Relaxed structures: Sn5SiGe6

Biaxial strain was applied to Sn5SiGe6 in the (0001) plane. Positive strain is tensile. Indices refer to the conventional cell of the ordered crystal (P3m1). The atoms and the rest of the lattice relaxed, so that the only stress is the imposed one.

Sn5SiGe6 (P3m1), relaxed in r2SCAN (VASP):
{"group": "P3m1", "cell": {"a": 4.267, "c": 20.935}, "sites": [["Ge", "1a", 0, 0, 0.3836], ["Ge", "1a", 0, 0, 0.5008], ["Ge", "1a", 0, 0, 0.8731], ["Ge", "1b", "1/3", "2/3", 0.0431], ["Ge", "1b", "1/3", "2/3", 0.1604], ["Ge", "1c", "2/3", "1/3", 0.7023], ["Si", "1b", "1/3", "2/3", 0.6691], ["Sn", "1a", 0, 0, 0.9994], ["Sn", "1b", "1/3", "2/3", 0.5445], ["Sn", "1c", "2/3", "1/3", 0.2043], ["Sn", "1c", "2/3", "1/3", 0.3399], ["Sn", "1c", "2/3", "1/3", 0.8295]]}

Sn5SiGe6 (P3m1), relaxed in PBEsol (GPAW):
{"group": "P3m1", "cell": {"a": 4.255, "c": 20.901}, "sites": [["Ge", "1a", 0, 0, 0.3835], ["Ge", "1a", 0, 0, 0.5011], ["Ge", "1a", 0, 0, 0.8729], ["Ge", "1b", "1/3", "2/3", 0.043], ["Ge", "1b", "1/3", "2/3", 0.1606], ["Ge", "1c", "2/3", "1/3", 0.7021], ["Si", "1b", "1/3", "2/3", 0.6693], ["Sn", "1a", 0, 0, 0.9991], ["Sn", "1b", "1/3", "2/3", 0.5449], ["Sn", "1c", "2/3", "1/3", 0.2047], ["Sn", "1c", "2/3", "1/3", 0.3396], ["Sn", "1c", "2/3", "1/3", 0.8292]]}

Sn5SiGe6 (P3m1), relaxed in AM05 (VASP):
{"group": "P3m1", "cell": {"a": 4.275, "c": 20.999}, "sites": [["Ge", "1a", 0, 0, 0.3836], ["Ge", "1a", 0, 0, 0.5011], ["Ge", "1a", 0, 0, 0.8729], ["Ge", "1b", "1/3", "2/3", 0.043], ["Ge", "1b", "1/3", "2/3", 0.1605], ["Ge", "1c", "2/3", "1/3", 0.7021], ["Si", "1b", "1/3", "2/3", 0.6693], ["Sn", "1a", 0, 0, 0.9991], ["Sn", "1b", "1/3", "2/3", 0.5448], ["Sn", "1c", "2/3", "1/3", 0.2046], ["Sn", "1c", "2/3", "1/3", 0.3397], ["Sn", "1c", "2/3", "1/3", 0.8293]]}

Sn5SiGe6 (P3m1), -1% biaxial strain in the (0001) plane, relaxed in r2SCAN (VASP):
{"group": "P3m1", "cell": {"a": 4.224, "c": 21.025}, "sites": [["Ge", "1a", 0, 0, 0.3841], ["Ge", "1a", 0, 0, 0.5006], ["Ge", "1a", 0, 0, 0.8733], ["Ge", "1b", "1/3", "2/3", 0.0434], ["Ge", "1b", "1/3", "2/3", 0.16], ["Ge", "1c", "2/3", "1/3", 0.7024], ["Si", "1b", "1/3", "2/3", 0.669], ["Sn", "1a", 0, 0, 0.999], ["Sn", "1b", "1/3", "2/3", 0.545], ["Sn", "1c", "2/3", "1/3", 0.2047], ["Sn", "1c", "2/3", "1/3", 0.3396], ["Sn", "1c", "2/3", "1/3", 0.829]]}

Sn5SiGe6 (P3m1), -1% biaxial strain in the (0001) plane, relaxed in PBEsol (GPAW):
{"group": "P3m1", "cell": {"a": 4.213, "c": 21.003}, "sites": [["Ge", "1a", 0, 0, 0.3839], ["Ge", "1a", 0, 0, 0.5008], ["Ge", "1a", 0, 0, 0.8733], ["Ge", "1b", "1/3", "2/3", 0.0433], ["Ge", "1b", "1/3", "2/3", 0.1602], ["Ge", "1c", "2/3", "1/3", 0.7023], ["Si", "1b", "1/3", "2/3", 0.6691], ["Sn", "1a", 0, 0, 0.9986], ["Sn", "1b", "1/3", "2/3", 0.5454], ["Sn", "1c", "2/3", "1/3", 0.2051], ["Sn", "1c", "2/3", "1/3", 0.3392], ["Sn", "1c", "2/3", "1/3", 0.8287]]}

Sn5SiGe6 (P3m1), -1% biaxial strain in the (0001) plane, relaxed in AM05 (VASP):
{"group": "P3m1", "cell": {"a": 4.232, "c": 21.096}, "sites": [["Ge", "1a", 0, 0, 0.384], ["Ge", "1a", 0, 0, 0.5008], ["Ge", "1a", 0, 0, 0.8733], ["Ge", "1b", "1/3", "2/3", 0.0433], ["Ge", "1b", "1/3", "2/3", 0.1601], ["Ge", "1c", "2/3", "1/3", 0.7022], ["Si", "1b", "1/3", "2/3", 0.6691], ["Sn", "1a", 0, 0, 0.9987], ["Sn", "1b", "1/3", "2/3", 0.5453], ["Sn", "1c", "2/3", "1/3", 0.205], ["Sn", "1c", "2/3", "1/3", 0.3393], ["Sn", "1c", "2/3", "1/3", 0.8287]]}

Sn5SiGe6 (P3m1), -2% biaxial strain in the (0001) plane, relaxed in r2SCAN (VASP):
{"group": "P3m1", "cell": {"a": 4.182, "c": 21.123}, "sites": [["Ge", "1a", 0, 0, 0.3845], ["Ge", "1a", 0, 0, 0.5003], ["Ge", "1a", 0, 0, 0.8737], ["Ge", "1b", "1/3", "2/3", 0.0438], ["Ge", "1b", "1/3", "2/3", 0.1596], ["Ge", "1c", "2/3", "1/3", 0.7025], ["Si", "1b", "1/3", "2/3", 0.6689], ["Sn", "1a", 0, 0, 0.9985], ["Sn", "1b", "1/3", "2/3", 0.5455], ["Sn", "1c", "2/3", "1/3", 0.2051], ["Sn", "1c", "2/3", "1/3", 0.3392], ["Sn", "1c", "2/3", "1/3", 0.8285]]}

Sn5SiGe6 (P3m1), -2% biaxial strain in the (0001) plane, relaxed in PBEsol (GPAW):
{"group": "P3m1", "cell": {"a": 4.17, "c": 21.108}, "sites": [["Ge", "1a", 0, 0, 0.3844], ["Ge", "1a", 0, 0, 0.5005], ["Ge", "1a", 0, 0, 0.8736], ["Ge", "1b", "1/3", "2/3", 0.0437], ["Ge", "1b", "1/3", "2/3", 0.1598], ["Ge", "1c", "2/3", "1/3", 0.7025], ["Si", "1b", "1/3", "2/3", 0.669], ["Sn", "1a", 0, 0, 0.9982], ["Sn", "1b", "1/3", "2/3", 0.5459], ["Sn", "1c", "2/3", "1/3", 0.2055], ["Sn", "1c", "2/3", "1/3", 0.3388], ["Sn", "1c", "2/3", "1/3", 0.8281]]}

Sn5SiGe6 (P3m1), -2% biaxial strain in the (0001) plane, relaxed in AM05 (VASP):
{"group": "P3m1", "cell": {"a": 4.189, "c": 21.199}, "sites": [["Ge", "1a", 0, 0, 0.3844], ["Ge", "1a", 0, 0, 0.5005], ["Ge", "1a", 0, 0, 0.8736], ["Ge", "1b", "1/3", "2/3", 0.0437], ["Ge", "1b", "1/3", "2/3", 0.1597], ["Ge", "1c", "2/3", "1/3", 0.7024], ["Si", "1b", "1/3", "2/3", 0.669], ["Sn", "1a", 0, 0, 0.9982], ["Sn", "1b", "1/3", "2/3", 0.5458], ["Sn", "1c", "2/3", "1/3", 0.2054], ["Sn", "1c", "2/3", "1/3", 0.3389], ["Sn", "1c", "2/3", "1/3", 0.8282]]}

Sn5SiGe6 (P3m1), -3% biaxial strain in the (0001) plane, relaxed in r2SCAN (VASP):
{"group": "P3m1", "cell": {"a": 4.139, "c": 21.226}, "sites": [["Ge", "1a", 0, 0, 0.3849], ["Ge", "1a", 0, 0, 0.4999], ["Ge", "1a", 0, 0, 0.874], ["Ge", "1b", "1/3", "2/3", 0.0442], ["Ge", "1b", "1/3", "2/3", 0.1592], ["Ge", "1c", "2/3", "1/3", 0.7026], ["Si", "1b", "1/3", "2/3", 0.6687], ["Sn", "1a", 0, 0, 0.9981], ["Sn", "1b", "1/3", "2/3", 0.546], ["Sn", "1c", "2/3", "1/3", 0.2056], ["Sn", "1c", "2/3", "1/3", 0.3388], ["Sn", "1c", "2/3", "1/3", 0.8279]]}

Sn5SiGe6 (P3m1), -3% biaxial strain in the (0001) plane, relaxed in PBEsol (GPAW):
{"group": "P3m1", "cell": {"a": 4.128, "c": 21.224}, "sites": [["Ge", "1a", 0, 0, 0.3848], ["Ge", "1a", 0, 0, 0.5001], ["Ge", "1a", 0, 0, 0.874], ["Ge", "1b", "1/3", "2/3", 0.0441], ["Ge", "1b", "1/3", "2/3", 0.1594], ["Ge", "1c", "2/3", "1/3", 0.7026], ["Si", "1b", "1/3", "2/3", 0.6688], ["Sn", "1a", 0, 0, 0.9977], ["Sn", "1b", "1/3", "2/3", 0.5466], ["Sn", "1c", "2/3", "1/3", 0.206], ["Sn", "1c", "2/3", "1/3", 0.3384], ["Sn", "1c", "2/3", "1/3", 0.8276]]}

Sn5SiGe6 (P3m1), -3% biaxial strain in the (0001) plane, relaxed in AM05 (VASP):
{"group": "P3m1", "cell": {"a": 4.147, "c": 21.314}, "sites": [["Ge", "1a", 0, 0, 0.3849], ["Ge", "1a", 0, 0, 0.5001], ["Ge", "1a", 0, 0, 0.8739], ["Ge", "1b", "1/3", "2/3", 0.0441], ["Ge", "1b", "1/3", "2/3", 0.1593], ["Ge", "1c", "2/3", "1/3", 0.7025], ["Si", "1b", "1/3", "2/3", 0.6689], ["Sn", "1a", 0, 0, 0.9977], ["Sn", "1b", "1/3", "2/3", 0.5465], ["Sn", "1c", "2/3", "1/3", 0.2059], ["Sn", "1c", "2/3", "1/3", 0.3385], ["Sn", "1c", "2/3", "1/3", 0.8276]]}

Sn5SiGe6 (P3m1), -3% biaxial strain in the (0001) plane, other dimensions held, relaxed in r2SCAN (VASP):
{"group": "P3m1", "cell": {"a": 4.139, "c": 20.936}, "sites": [["Ge", "1a", 0, 0, 0.3847], ["Ge", "1a", 0, 0, 0.5004], ["Ge", "1a", 0, 0, 0.8736], ["Ge", "1b", "1/3", "2/3", 0.0437], ["Ge", "1b", "1/3", "2/3", 0.1595], ["Ge", "1c", "2/3", "1/3", 0.7023], ["Si", "1b", "1/3", "2/3", 0.6691], ["Sn", "1a", 0, 0, 0.9983], ["Sn", "1b", "1/3", "2/3", 0.5459], ["Sn", "1c", "2/3", "1/3", 0.2053], ["Sn", "1c", "2/3", "1/3", 0.3391], ["Sn", "1c", "2/3", "1/3", 0.8281]]}

Sn5SiGe6 (P3m1), -3% biaxial strain in the (0001) plane, other dimensions held, relaxed in PBEsol (GPAW):
{"group": "P3m1", "cell": {"a": 4.128, "c": 20.901}, "sites": [["Ge", "1a", 0, 0, 0.3845], ["Ge", "1a", 0, 0, 0.5005], ["Ge", "1a", 0, 0, 0.8736], ["Ge", "1b", "1/3", "2/3", 0.0437], ["Ge", "1b", "1/3", "2/3", 0.1598], ["Ge", "1c", "2/3", "1/3", 0.7023], ["Si", "1b", "1/3", "2/3", 0.6692], ["Sn", "1a", 0, 0, 0.998], ["Sn", "1b", "1/3", "2/3", 0.5462], ["Sn", "1c", "2/3", "1/3", 0.2057], ["Sn", "1c", "2/3", "1/3", 0.3387], ["Sn", "1c", "2/3", "1/3", 0.8278]]}

Sn5SiGe6 (P3m1), -3% biaxial strain in the (0001) plane, other dimensions held, relaxed in AM05 (VASP):
{"group": "P3m1", "cell": {"a": 4.147, "c": 20.999}, "sites": [["Ge", "1a", 0, 0, 0.3845], ["Ge", "1a", 0, 0, 0.5005], ["Ge", "1a", 0, 0, 0.8736], ["Ge", "1b", "1/3", "2/3", 0.0437], ["Ge", "1b", "1/3", "2/3", 0.1597], ["Ge", "1c", "2/3", "1/3", 0.7022], ["Si", "1b", "1/3", "2/3", 0.6692], ["Sn", "1a", 0, 0, 0.9981], ["Sn", "1b", "1/3", "2/3", 0.5461], ["Sn", "1c", "2/3", "1/3", 0.2056], ["Sn", "1c", "2/3", "1/3", 0.3388], ["Sn", "1c", "2/3", "1/3", 0.8279]]}
